Relaxed structures: HfSeS

Sheets with different numbers of (0001) layers were taken from layered HfSeS, stacked as in the bulk. Indices refer to the conventional cell of the ordered crystal (P3m1). Each sheet stands free in vacuum, and its atoms and in-plane lattice relaxed.

HfSeS (P3m1), relaxed in PBE+D3(BJ) (GPAW):
{"group": "P3m1", "cell": {"a": 3.665, "c": 11.961}, "sites": [["Hf", "1a", 0, 0, 0.8635], ["Hf", "1c", "2/3", "1/3", 0.3863], ["S", "1b", "1/3", "2/3", 0.5037], ["S", "1c", "2/3", "1/3", 0.7464], ["Se", "1a", 0, 0, 0.2499], ["Se", "1b", "1/3", "2/3", 0.0002]]}

A sheet of HfSeS (P3m1), 1 layer, relaxed in PBE+D3(BJ) (GPAW):
3
Lattice="3.6729 0 0 -1.8364 3.1808 0 0 0 16.0301" pbc="T T F"
Se 0 0 6.495
Hf 1.836 1.06 8.131
S 0 2.121 9.536

A sheet of HfSeS (P3m1), 2 layers, relaxed in PBE+D3(BJ) (GPAW):
6
Lattice="3.6689 0 0 -1.8345 3.1774 0 0 0 21.9618" pbc="T T F"
Se 0 0 6.467
Hf 1.834 1.059 8.104
S 0 2.118 9.507
S 0 0 12.456
Hf 0 2.118 13.859
Se 1.834 1.059 15.495

A sheet of HfSeS (P3m1), 3 layers, relaxed in PBE+D3(BJ) (GPAW):
9
Lattice="3.6669 0 0 -1.8334 3.1756 0 0 0 27.9775" pbc="T T F"
Se 0 0 6.45
Hf 1.833 1.059 8.087
S 0 2.117 9.491
S 0 0 12.428
Hf 0 2.117 13.831
Se 1.833 1.059 15.465
Se 0 0 18.487
Hf 1.833 1.059 20.123
S 0 2.117 21.53

A sheet of HfSeS (P3m1), 4 layers, relaxed in PBE+D3(BJ) (GPAW):
12
Lattice="3.6664 0 0 -1.8332 3.1752 0 0 0 33.9092" pbc="T T F"
Se 0 0 6.434
Hf 1.833 1.058 8.072
S 0 2.117 9.476
S 0 0 12.41
Hf 0 2.117 13.813
Se 1.833 1.058 15.447
Se 0 0 18.463
Hf 1.833 1.058 20.098
S 0 2.117 21.501
S 0 0 24.435
Hf 0 2.117 25.838
Se 1.833 1.058 27.476
